Relaxed structures: ScOs2

Films of ScOs2 with (10-10) faces were cut to different thicknesses. Each has the bulk's composition, and bare surfaces. The in-plane lattice was held at the bulk's, and all atoms relaxed.

The (10-10) surface of ScOs2 (P63/mmc), 4.5 Å film, relaxed in r2SCAN:
12
Lattice="5.1632 0 0 0 8.5823 0 0 0 16.083" pbc="T T F"
Os 2.582 2.146 6.547
Sc 0 0.517 6.571
Sc 0 3.774 6.571
Os 1.164 6.437 7.436
Os 3.999 6.437 7.436
Os 2.582 0 8.042
Os 2.582 4.291 8.042
Os 1.164 2.146 8.647
Os 3.999 2.146 8.647
Sc 0 4.809 9.513
Os 2.582 6.437 9.536
Sc 0 8.065 9.513

The (10-10) surface of ScOs2 (P63/mmc), 4.5 Å film, relaxed in PBEsol:
12
Lattice="5.1467 0 0 0 8.5114 0 0 0 16.083" pbc="T T F"
Sc 0 0.516 6.584
Os 2.573 2.128 6.551
Sc 0 3.739 6.584
Os 1.17 6.384 7.427
Os 3.977 6.384 7.427
Os 2.573 0 8.042
Os 2.573 4.256 8.042
Os 1.17 2.128 8.656
Os 3.977 2.128 8.656
Sc 0 4.772 9.499
Os 2.573 6.384 9.532
Sc 0 7.995 9.499

The (10-10) surface of ScOs2 (P63/mmc), 8.9 Å film, relaxed in r2SCAN:
24
Lattice="5.1632 0 0 0 8.5823 0 0 0 20.5451" pbc="T T F"
Os 2.582 2.146 6.511
Sc 0 0.506 6.619
Sc 0 3.785 6.619
Os 1.184 6.437 7.432
Os 3.979 6.437 7.432
Os 2.582 0.01 7.803
Os 2.582 4.281 7.803
Os 1.238 2.146 8.733
Os 3.925 2.146 8.733
Sc 0 4.886 9.604
Os 2.582 6.437 9.618
Sc 0 7.988 9.604
Sc 2.582 0.595 10.941
Os 0 2.146 10.927
Sc 2.582 3.697 10.941
Os 1.344 6.437 11.812
Os 3.82 6.437 11.812
Os 0 4.301 12.742
Os 0 8.573 12.742
Os 1.398 2.146 13.113
Os 3.766 2.146 13.113
Sc 2.582 4.797 13.926
Sc 2.582 8.077 13.926
Os 0 6.437 14.034

The (10-10) surface of ScOs2 (P63/mmc), 8.9 Å film, relaxed in PBEsol:
24
Lattice="5.1467 0 0 0 8.5114 0 0 0 20.5451" pbc="T T F"
Os 2.573 2.128 6.537
Sc 0 0.501 6.647
Sc 0 3.754 6.647
Os 1.183 6.384 7.425
Os 3.964 6.384 7.425
Os 2.573 0.005 7.841
Os 2.573 4.251 7.841
Os 1.233 2.128 8.747
Os 3.914 2.128 8.747
Sc 0 4.84 9.604
Os 2.573 6.384 9.605
Sc 0 7.928 9.604
Sc 2.573 0.584 10.941
Os 0 2.128 10.94
Sc 2.573 3.672 10.941
Os 1.34 6.384 11.798
Os 3.807 6.384 11.798
Os 0 4.261 12.704
Os 0 8.506 12.704
Os 1.391 2.128 13.12
Os 3.756 2.128 13.12
Sc 2.573 4.757 13.898
Sc 2.573 8.01 13.898
Os 0 6.384 14.008

The (10-10) surface of ScOs2 (P63/mmc), 13.4 Å film, relaxed in r2SCAN:
36
Lattice="5.1632 0 0 0 8.5823 0 0 0 25.0071" pbc="T T F"
Os 2.582 2.146 6.515
Sc 0 0.502 6.604
Sc 0 3.789 6.604
Os 1.193 6.437 7.421
Os 3.97 6.437 7.421
Os 2.582 0.023 7.786
Os 2.582 4.268 7.786
Os 1.235 2.146 8.746
Os 3.928 2.146 8.746
Sc 0 4.866 9.561
Os 2.582 6.437 9.605
Sc 0 8.007 9.561
Os 0 2.146 10.942
Sc 2.582 0.584 10.989
Sc 2.582 3.707 10.989
Os 1.338 6.437 11.763
Os 3.826 6.437 11.763
Os 0 0 12.504
Os 0 4.291 12.504
Os 1.338 2.146 13.244
Os 3.826 2.146 13.244
Sc 2.582 4.875 14.018
Sc 2.582 7.998 14.018
Os 0 6.437 14.065
Sc 0 0.575 15.446
Os 2.582 2.146 15.402
Sc 0 3.716 15.446
Os 1.235 6.437 16.261
Os 3.928 6.437 16.261
Os 2.582 4.314 17.221
Os 2.582 8.56 17.221
Os 1.193 2.146 17.586
Os 3.97 2.146 17.586
Sc 0 4.793 18.403
Sc 0 8.08 18.403
Os 2.582 6.437 18.492

The (10-10) surface of ScOs2 (P63/mmc), 13.4 Å film, relaxed in PBEsol:
36
Lattice="5.1467 0 0 0 8.5114 0 0 0 25.0071" pbc="T T F"
Os 2.573 2.128 6.541
Sc 0 0.502 6.64
Sc 0 3.754 6.64
Os 1.19 6.384 7.429
Os 3.957 6.384 7.429
Os 2.573 0.018 7.825
Os 2.573 4.238 7.825
Os 1.233 2.128 8.763
Os 3.914 2.128 8.763
Sc 0 4.823 9.573
Os 2.573 6.384 9.604
Sc 0 7.944 9.573
Sc 2.573 0.574 10.991
Os 0 2.128 10.955
Sc 2.573 3.682 10.991
Os 1.337 6.384 11.764
Os 3.81 6.384 11.764
Os 0 0 12.504
Os 0 4.256 12.504
Os 1.337 2.128 13.243
Os 3.81 2.128 13.243
Sc 2.573 4.83 14.016
Sc 2.573 7.937 14.016
Os 0 6.384 14.052
Sc 0 0.567 15.434
Os 2.573 2.128 15.403
Sc 0 3.689 15.434
Os 1.233 6.384 16.244
Os 3.914 6.384 16.244
Os 2.573 4.273 17.183
Os 2.573 8.494 17.183
Os 1.19 2.128 17.578
Os 3.957 2.128 17.578
Sc 0 4.757 18.368
Sc 0 8.01 18.368
Os 2.573 6.384 18.466
